Relaxed structures: C18H10Te4

Hydrostatic pressure was applied to C18H10Te4. The atoms and the lattice relaxed at each pressure.

C18H10Te4 (P-1), relaxed in LDA (GPAW):
{"group": "P-1", "cell": {"a": 6.616, "b": 7.264, "c": 8.354, "alpha": 69.25, "beta": 88.46, "gamma": 79.23}, "sites": [["C", "2i", 0.1349, 0.7608, 0.5698], ["C", "2i", 0.1546, 0.7874, 0.4001], ["C", "2i", 0.1882, 0.5697, 0.6951], ["C", "2i", 0.2236, 0.6229, 0.3483], ["C", "2i", 0.2419, 0.6388, 0.1763], ["C", "2i", 0.2627, 0.4067, 0.6499], ["C", "2i", 0.2808, 0.428, 0.4768], ["C", "2i", 0.3583, 0.2664, 0.4218], ["C", "2i", 0.4557, 0.0775, 0.526], ["H", "2i", 0.0845, 0.8899, 0.6096], ["H", "2i", 0.1179, 0.9377, 0.3008], ["H", "2i", 0.1669, 0.5523, 0.83], ["H", "2i", 0.3076, 0.2584, 0.7504], ["H", "2i", 0.4679, 0.0518, 0.6642], ["Te", "2i", 0.2074, 0.8982, 0.9706], ["Te", "2i", 0.3346, 0.3614, 0.1583]]}

C18H10Te4 (P-1), relaxed in vdW-DF3-opt2 (Quantum ESPRESSO):
{"group": "P-1", "cell": {"a": 6.913, "b": 7.303, "c": 8.663, "alpha": 69.33, "beta": 89.85, "gamma": 80.61}, "sites": [["C", "2i", 0.1367, 0.7508, 0.5726], ["C", "2i", 0.154, 0.7803, 0.4075], ["C", "2i", 0.1937, 0.5596, 0.6933], ["C", "2i", 0.2253, 0.6192, 0.3554], ["C", "2i", 0.2428, 0.6401, 0.1873], ["C", "2i", 0.2687, 0.4003, 0.6477], ["C", "2i", 0.2847, 0.4238, 0.479], ["C", "2i", 0.361, 0.264, 0.425], ["C", "2i", 0.4566, 0.0763, 0.5256], ["H", "2i", 0.0844, 0.8763, 0.6121], ["H", "2i", 0.1135, 0.9293, 0.3126], ["H", "2i", 0.1759, 0.5387, 0.824], ["H", "2i", 0.3157, 0.2536, 0.7439], ["H", "2i", 0.4685, 0.0486, 0.6595], ["Te", "2i", 0.2113, 0.9058, 0.9861], ["Te", "2i", 0.3327, 0.3626, 0.1639]]}

C18H10Te4 (P-1), relaxed in r2SCAN+D4 (our DFT code):
{"group": "P-1", "cell": {"a": 7.058, "b": 7.426, "c": 8.847, "alpha": 68.2, "beta": 89.7, "gamma": 78.32}, "sites": [["C", "2i", 0.1412, 0.7483, 0.5663], ["C", "2i", 0.1551, 0.7808, 0.4043], ["C", "2i", 0.1998, 0.5557, 0.6858], ["C", "2i", 0.225, 0.6212, 0.3538], ["C", "2i", 0.2387, 0.6434, 0.1891], ["C", "2i", 0.2734, 0.398, 0.6421], ["C", "2i", 0.2867, 0.4243, 0.4763], ["C", "2i", 0.3617, 0.2667, 0.4237], ["C", "2i", 0.457, 0.0754, 0.5245], ["H", "2i", 0.0893, 0.8712, 0.6041], ["H", "2i", 0.1131, 0.9294, 0.3118], ["H", "2i", 0.1854, 0.5328, 0.8131], ["H", "2i", 0.3208, 0.2516, 0.7362], ["H", "2i", 0.4681, 0.0453, 0.6547], ["Te", "2i", 0.2027, 0.9044, 0.989], ["Te", "2i", 0.3295, 0.3708, 0.1708]]}

C18H10Te4 (P-1), at 1.5 GPa, relaxed in r2SCAN+D3(BJ) (our DFT code) (doubtful: two programs disagree under rVV10):
{"group": "P-1", "cell": {"a": 6.713, "b": 7.208, "c": 8.444, "alpha": 109.69, "beta": 91.22, "gamma": 99.47}, "sites": [["C", "2i", 0.1369, 0.2415, 0.5722], ["C", "2i", 0.1549, 0.2137, 0.405], ["C", "2i", 0.1909, 0.4331, 0.6945], ["C", "2i", 0.2234, 0.3777, 0.3523], ["C", "2i", 0.2396, 0.36, 0.1819], ["C", "2i", 0.2643, 0.5954, 0.649], ["C", "2i", 0.2809, 0.5736, 0.4779], ["C", "2i", 0.3566, 0.7349, 0.4223], ["C", "2i", 0.4546, 0.9234, 0.5259], ["H", "2i", 0.0879, 0.1152, 0.6121], ["H", "2i", 0.119, 0.0653, 0.3104], ["H", "2i", 0.1711, 0.4514, 0.8252], ["H", "2i", 0.3086, 0.7413, 0.7456], ["H", "2i", 0.466, 0.9494, 0.6608], ["Te", "2i", 0.2084, 0.0968, 0.9822], ["Te", "2i", 0.3264, 0.6386, 0.1603]]}

C18H10Te4 (P-1), at 1.5 GPa, relaxed in rVV10 (our DFT code) (doubtful: two programs disagree under rVV10):
{"group": "P-1", "cell": {"a": 6.827, "b": 7.084, "c": 8.424, "alpha": 109.12, "beta": 91.41, "gamma": 96.7}, "sites": [["C", "2i", 0.1318, 0.2453, 0.5812], ["C", "2i", 0.151, 0.2175, 0.4129], ["C", "2i", 0.1886, 0.4366, 0.7028], ["C", "2i", 0.2238, 0.3805, 0.3588], ["C", "2i", 0.2438, 0.3609, 0.1871], ["C", "2i", 0.2652, 0.598, 0.6555], ["C", "2i", 0.2822, 0.5763, 0.4836], ["C", "2i", 0.3587, 0.7378, 0.4262], ["C", "2i", 0.4556, 0.9236, 0.5273], ["H", "2i", 0.0788, 0.1193, 0.6221], ["H", "2i", 0.1114, 0.0694, 0.3178], ["H", "2i", 0.1686, 0.4559, 0.8346], ["H", "2i", 0.3121, 0.7435, 0.7518], ["H", "2i", 0.4676, 0.9496, 0.663], ["Te", "2i", 0.2187, 0.0915, 0.9892], ["Te", "2i", 0.3281, 0.6427, 0.1607]]}

C18H10Te4 (P-1), at 1.5 GPa, relaxed in vdW-DF3-opt2 (Quantum ESPRESSO):
{"group": "P-1", "cell": {"a": 6.647, "b": 7.118, "c": 8.372, "alpha": 109.21, "beta": 91.26, "gamma": 97.23}, "sites": [["C", "2i", 0.1323, 0.2417, 0.5768], ["C", "2i", 0.1517, 0.2153, 0.4079], ["C", "2i", 0.1891, 0.4323, 0.6999], ["C", "2i", 0.2233, 0.3795, 0.3545], ["C", "2i", 0.2424, 0.3617, 0.1825], ["C", "2i", 0.2653, 0.5948, 0.6534], ["C", "2i", 0.2816, 0.5746, 0.4808], ["C", "2i", 0.3578, 0.7369, 0.4245], ["C", "2i", 0.4557, 0.923, 0.527], ["H", "2i", 0.0805, 0.1138, 0.6177], ["H", "2i", 0.1134, 0.0664, 0.3108], ["H", "2i", 0.1683, 0.45, 0.8333], ["H", "2i", 0.3132, 0.741, 0.7518], ["H", "2i", 0.4692, 0.9482, 0.6645], ["Te", "2i", 0.2172, 0.0923, 0.9826], ["Te", "2i", 0.3289, 0.644, 0.1566]]}

C18H10Te4 (P-1), at 1.5 GPa, relaxed in r2SCAN+D4 (our DFT code):
{"group": "P-1", "cell": {"a": 6.738, "b": 7.219, "c": 8.469, "alpha": 109.87, "beta": 91.02, "gamma": 99.61}, "sites": [["C", "2i", 0.1371, 0.2423, 0.5717], ["C", "2i", 0.1546, 0.2142, 0.4049], ["C", "2i", 0.1918, 0.434, 0.6938], ["C", "2i", 0.2233, 0.3779, 0.3523], ["C", "2i", 0.2392, 0.36, 0.1824], ["C", "2i", 0.2654, 0.5958, 0.6485], ["C", "2i", 0.2814, 0.5737, 0.4777], ["C", "2i", 0.3571, 0.7348, 0.4224], ["C", "2i", 0.4549, 0.9235, 0.5258], ["H", "2i", 0.0876, 0.1162, 0.6115], ["H", "2i", 0.1179, 0.0658, 0.3103], ["H", "2i", 0.1728, 0.4526, 0.8244], ["H", "2i", 0.3104, 0.7418, 0.745], ["H", "2i", 0.4664, 0.9497, 0.6604], ["Te", "2i", 0.2078, 0.097, 0.9825], ["Te", "2i", 0.3265, 0.6381, 0.1614]]}

C18H10Te4 (P-1), at 1.5 GPa, relaxed in HSE06+D3(BJ) (our DFT code):
{"group": "P-1", "cell": {"a": 6.616, "b": 7.223, "c": 8.353, "alpha": 109.66, "beta": 90.83, "gamma": 100.49}, "sites": [["C", "2i", 0.1379, 0.2389, 0.5718], ["C", "2i", 0.1553, 0.2113, 0.4037], ["C", "2i", 0.1914, 0.4314, 0.6954], ["C", "2i", 0.2225, 0.3762, 0.3498], ["C", "2i", 0.2379, 0.3594, 0.1788], ["C", "2i", 0.2641, 0.5939, 0.6498], ["C", "2i", 0.2802, 0.5724, 0.4766], ["C", "2i", 0.3551, 0.733, 0.42], ["C", "2i", 0.4534, 0.9238, 0.5258], ["H", "2i", 0.0905, 0.1124, 0.6128], ["H", "2i", 0.1205, 0.0625, 0.3086], ["H", "2i", 0.1711, 0.4482, 0.8273], ["H", "2i", 0.3084, 0.74, 0.7475], ["H", "2i", 0.4613, 0.9497, 0.6619], ["Te", "2i", 0.2054, 0.0952, 0.9783], ["Te", "2i", 0.3253, 0.6374, 0.1576]]}

C18H10Te4 (P-1), at 3 GPa, relaxed in r2SCAN+D3(BJ) (our DFT code) (doubtful: two programs disagree under rVV10):
{"group": "P-1", "cell": {"a": 6.562, "b": 7.028, "c": 8.244, "alpha": 108.09, "beta": 93.4, "gamma": 97.53}, "sites": [["C", "2i", 0.135, 0.2344, 0.5744], ["C", "2i", 0.1547, 0.2086, 0.4052], ["C", "2i", 0.1873, 0.4264, 0.6973], ["C", "2i", 0.2226, 0.3752, 0.351], ["C", "2i", 0.2411, 0.3594, 0.1782], ["C", "2i", 0.2601, 0.5915, 0.6506], ["C", "2i", 0.2779, 0.5715, 0.4774], ["C", "2i", 0.3536, 0.7353, 0.42], ["C", "2i", 0.4527, 0.9226, 0.526], ["H", "2i", 0.0879, 0.1059, 0.6157], ["H", "2i", 0.1216, 0.0596, 0.3101], ["H", "2i", 0.165, 0.4427, 0.8293], ["H", "2i", 0.3028, 0.7381, 0.7479], ["H", "2i", 0.4621, 0.9466, 0.6632], ["Te", "2i", 0.2143, 0.0909, 0.9836], ["Te", "2i", 0.3233, 0.6427, 0.1535]]}

C18H10Te4 (P-1), at 3 GPa, relaxed in rVV10 (our DFT code) (doubtful: two programs disagree under rVV10):
{"group": "P-1", "cell": {"a": 6.63, "b": 7.043, "c": 8.257, "alpha": 108.23, "beta": 92.78, "gamma": 96.55}, "sites": [["C", "2i", 0.1301, 0.2387, 0.5792], ["C", "2i", 0.1521, 0.2125, 0.4091], ["C", "2i", 0.1845, 0.43, 0.7024], ["C", "2i", 0.2241, 0.3776, 0.3544], ["C", "2i", 0.2448, 0.3602, 0.1807], ["C", "2i", 0.2609, 0.5936, 0.655], ["C", "2i", 0.2801, 0.5735, 0.481], ["C", "2i", 0.3564, 0.7367, 0.4232], ["C", "2i", 0.4542, 0.9229, 0.5272], ["H", "2i", 0.0785, 0.1112, 0.6207], ["H", "2i", 0.1157, 0.0642, 0.3129], ["H", "2i", 0.16, 0.4476, 0.8353], ["H", "2i", 0.3053, 0.7398, 0.7527], ["H", "2i", 0.4647, 0.9481, 0.6655], ["Te", "2i", 0.2218, 0.0896, 0.9841], ["Te", "2i", 0.327, 0.6441, 0.1533]]}

C18H10Te4 (P-1), at 3 GPa, relaxed in vdW-DF3-opt2 (Quantum ESPRESSO):
{"group": "P-1", "cell": {"a": 6.479, "b": 7.027, "c": 8.183, "alpha": 107.91, "beta": 93.11, "gamma": 96.41}, "sites": [["C", "2i", 0.1306, 0.2355, 0.578], ["C", "2i", 0.1532, 0.2108, 0.4071], ["C", "2i", 0.1841, 0.426, 0.7022], ["C", "2i", 0.2237, 0.3772, 0.3526], ["C", "2i", 0.2444, 0.3611, 0.1782], ["C", "2i", 0.2595, 0.5911, 0.6549], ["C", "2i", 0.2789, 0.5724, 0.4802], ["C", "2i", 0.3553, 0.7366, 0.4225], ["C", "2i", 0.4541, 0.9223, 0.5274], ["H", "2i", 0.0805, 0.1059, 0.62], ["H", "2i", 0.119, 0.0615, 0.3092], ["H", "2i", 0.1583, 0.4421, 0.8367], ["H", "2i", 0.3041, 0.738, 0.7544], ["H", "2i", 0.4656, 0.947, 0.6677], ["Te", "2i", 0.2225, 0.0893, 0.9814], ["Te", "2i", 0.3279, 0.6462, 0.1497]]}

C18H10Te4 (P-1), at 3 GPa, relaxed in r2SCAN+D4 (our DFT code):
{"group": "P-1", "cell": {"a": 6.583, "b": 7.044, "c": 8.262, "alpha": 108.19, "beta": 93.28, "gamma": 97.77}, "sites": [["C", "2i", 0.1353, 0.2353, 0.5742], ["C", "2i", 0.1549, 0.2093, 0.4054], ["C", "2i", 0.1874, 0.4273, 0.6968], ["C", "2i", 0.2227, 0.3755, 0.3512], ["C", "2i", 0.2411, 0.3594, 0.1788], ["C", "2i", 0.2602, 0.592, 0.6501], ["C", "2i", 0.2781, 0.5717, 0.4773], ["C", "2i", 0.354, 0.7352, 0.4202], ["C", "2i", 0.4528, 0.9227, 0.5259], ["H", "2i", 0.0882, 0.1069, 0.6155], ["H", "2i", 0.1216, 0.0602, 0.3104], ["H", "2i", 0.1652, 0.4439, 0.8287], ["H", "2i", 0.3028, 0.7387, 0.7472], ["H", "2i", 0.462, 0.947, 0.663], ["Te", "2i", 0.2138, 0.0913, 0.9841], ["Te", "2i", 0.3239, 0.642, 0.1545]]}

C18H10Te4 (P-1), at 3 GPa, relaxed in HSE06+D3(BJ) (our DFT code):
{"group": "P-1", "cell": {"a": 6.436, "b": 7.11, "c": 8.19, "alpha": 108.96, "beta": 91.44, "gamma": 99.17}, "sites": [["C", "2i", 0.1371, 0.2343, 0.5734], ["C", "2i", 0.1541, 0.2089, 0.4029], ["C", "2i", 0.1921, 0.4261, 0.6989], ["C", "2i", 0.2206, 0.376, 0.3487], ["C", "2i", 0.2368, 0.3611, 0.1752], ["C", "2i", 0.264, 0.5911, 0.6531], ["C", "2i", 0.2778, 0.5718, 0.4774], ["C", "2i", 0.3519, 0.7343, 0.4197], ["C", "2i", 0.4526, 0.9234, 0.5266], ["H", "2i", 0.0911, 0.1059, 0.6149], ["H", "2i", 0.1202, 0.0601, 0.3062], ["H", "2i", 0.1727, 0.4402, 0.8325], ["H", "2i", 0.3101, 0.737, 0.7524], ["H", "2i", 0.4623, 0.9479, 0.6649], ["Te", "2i", 0.2094, 0.0941, 0.9763], ["Te", "2i", 0.3208, 0.6424, 0.1534]]}

C18H10Te4 (P-1), at 4.5 GPa, relaxed in r2SCAN+D3(BJ) (our DFT code) (doubtful: two programs disagree under rVV10):
{"group": "P-1", "cell": {"a": 6.422, "b": 6.974, "c": 8.114, "alpha": 107.7, "beta": 93.73, "gamma": 96.83}, "sites": [["C", "2i", 0.133, 0.2319, 0.5763], ["C", "2i", 0.1535, 0.2074, 0.4051], ["C", "2i", 0.1862, 0.4232, 0.7009], ["C", "2i", 0.2217, 0.3752, 0.3505], ["C", "2i", 0.2407, 0.3605, 0.1755], ["C", "2i", 0.2597, 0.5897, 0.6539], ["C", "2i", 0.2769, 0.5711, 0.4786], ["C", "2i", 0.3524, 0.7358, 0.4201], ["C", "2i", 0.4526, 0.9224, 0.5269], ["H", "2i", 0.0857, 0.1024, 0.618], ["H", "2i", 0.1211, 0.0586, 0.3086], ["H", "2i", 0.1625, 0.4379, 0.8342], ["H", "2i", 0.3034, 0.736, 0.7527], ["H", "2i", 0.4632, 0.9461, 0.6662], ["Te", "2i", 0.2176, 0.0906, 0.9814], ["Te", "2i", 0.3221, 0.6454, 0.1502]]}

C18H10Te4 (P-1), at 4.5 GPa, relaxed in rVV10 (our DFT code) (doubtful: two programs disagree under rVV10):
{"group": "P-1", "cell": {"a": 6.484, "b": 7.004, "c": 8.137, "alpha": 107.88, "beta": 93.17, "gamma": 96.15}, "sites": [["C", "2i", 0.1292, 0.2352, 0.5795], ["C", "2i", 0.1516, 0.2105, 0.4075], ["C", "2i", 0.1839, 0.4258, 0.7045], ["C", "2i", 0.2229, 0.377, 0.3528], ["C", "2i", 0.2437, 0.361, 0.1772], ["C", "2i", 0.26, 0.5911, 0.6571], ["C", "2i", 0.2787, 0.5725, 0.4813], ["C", "2i", 0.3547, 0.7368, 0.4228], ["C", "2i", 0.454, 0.9226, 0.5279], ["H", "2i", 0.0784, 0.1066, 0.6213], ["H", "2i", 0.1163, 0.0623, 0.31], ["H", "2i", 0.1583, 0.4416, 0.8385], ["H", "2i", 0.3048, 0.737, 0.7564], ["H", "2i", 0.4658, 0.9473, 0.6679], ["Te", "2i", 0.2237, 0.0897, 0.9806], ["Te", "2i", 0.3252, 0.6465, 0.1498]]}

C18H10Te4 (P-1), at 4.5 GPa, relaxed in LDA (GPAW):
{"group": "P-1", "cell": {"a": 6.187, "b": 6.856, "c": 7.886, "alpha": 107.33, "beta": 94.25, "gamma": 95.51}, "sites": [["C", "2i", 0.1283, 0.2257, 0.5776], ["C", "2i", 0.1526, 0.2031, 0.4026], ["C", "2i", 0.1822, 0.4166, 0.7056], ["C", "2i", 0.2213, 0.373, 0.3482], ["C", "2i", 0.2438, 0.3599, 0.1698], ["C", "2i", 0.2567, 0.5859, 0.6583], ["C", "2i", 0.2752, 0.5687, 0.4796], ["C", "2i", 0.3516, 0.7349, 0.4198], ["C", "2i", 0.4529, 0.9215, 0.5282], ["H", "2i", 0.0801, 0.0921, 0.6203], ["H", "2i", 0.1217, 0.0515, 0.3008], ["H", "2i", 0.1539, 0.4296, 0.8437], ["H", "2i", 0.3025, 0.735, 0.7616], ["H", "2i", 0.4636, 0.9463, 0.6737], ["Te", "2i", 0.2254, 0.0877, 0.9765], ["Te", "2i", 0.3257, 0.6465, 0.1444]]}

C18H10Te4 (P-1), at 4.5 GPa, relaxed in vdW-DF3-opt2 (Quantum ESPRESSO):
{"group": "P-1", "cell": {"a": 6.342, "b": 6.985, "c": 8.065, "alpha": 107.61, "beta": 93.5, "gamma": 95.92}, "sites": [["C", "2i", 0.1289, 0.2324, 0.5786], ["C", "2i", 0.1522, 0.209, 0.4057], ["C", "2i", 0.1832, 0.4223, 0.7046], ["C", "2i", 0.2226, 0.3766, 0.3513], ["C", "2i", 0.2436, 0.3617, 0.1749], ["C", "2i", 0.2589, 0.5889, 0.6574], ["C", "2i", 0.2778, 0.5715, 0.4807], ["C", "2i", 0.3538, 0.7367, 0.4223], ["C", "2i", 0.4538, 0.9222, 0.5282], ["H", "2i", 0.0791, 0.1018, 0.6208], ["H", "2i", 0.1191, 0.0598, 0.3064], ["H", "2i", 0.1562, 0.4368, 0.8402], ["H", "2i", 0.3044, 0.7356, 0.7585], ["H", "2i", 0.4665, 0.9468, 0.6705], ["Te", "2i", 0.2247, 0.0888, 0.9782], ["Te", "2i", 0.3264, 0.6482, 0.1461]]}

C18H10Te4 (P-1), at 4.5 GPa, relaxed in r2SCAN+D4 (our DFT code):
{"group": "P-1", "cell": {"a": 6.436, "b": 6.982, "c": 8.123, "alpha": 107.71, "beta": 93.65, "gamma": 97.02}, "sites": [["C", "2i", 0.1333, 0.2323, 0.5761], ["C", "2i", 0.1537, 0.2079, 0.4051], ["C", "2i", 0.1862, 0.4236, 0.7004], ["C", "2i", 0.2219, 0.3754, 0.3505], ["C", "2i", 0.2409, 0.3606, 0.1758], ["C", "2i", 0.2595, 0.5899, 0.6534], ["C", "2i", 0.277, 0.5711, 0.4783], ["C", "2i", 0.3527, 0.7357, 0.4201], ["C", "2i", 0.4526, 0.9224, 0.5268], ["H", "2i", 0.0861, 0.1029, 0.6178], ["H", "2i", 0.1213, 0.059, 0.3088], ["H", "2i", 0.1627, 0.4383, 0.8337], ["H", "2i", 0.303, 0.7362, 0.752], ["H", "2i", 0.463, 0.9461, 0.666], ["Te", "2i", 0.2173, 0.0909, 0.9819], ["Te", "2i", 0.3227, 0.6451, 0.1508]]}

C18H10Te4 (P-1), at 4.5 GPa, relaxed in HSE06+D3(BJ) (our DFT code):
{"group": "P-1", "cell": {"a": 6.36, "b": 6.937, "c": 8.038, "alpha": 107.64, "beta": 93.75, "gamma": 96.9}, "sites": [["C", "2i", 0.1329, 0.2302, 0.577], ["C", "2i", 0.1531, 0.2057, 0.4049], ["C", "2i", 0.1865, 0.4224, 0.7027], ["C", "2i", 0.221, 0.3744, 0.3499], ["C", "2i", 0.24, 0.36, 0.1741], ["C", "2i", 0.2599, 0.5893, 0.6557], ["C", "2i", 0.2765, 0.5708, 0.4788], ["C", "2i", 0.3517, 0.735, 0.4192], ["C", "2i", 0.4523, 0.9227, 0.5272], ["H", "2i", 0.086, 0.1003, 0.6194], ["H", "2i", 0.121, 0.0562, 0.3076], ["H", "2i", 0.162, 0.4362, 0.8369], ["H", "2i", 0.3044, 0.7362, 0.7553], ["H", "2i", 0.4615, 0.9468, 0.6676], ["Te", "2i", 0.2155, 0.0881, 0.9805], ["Te", "2i", 0.3215, 0.6447, 0.1489]]}
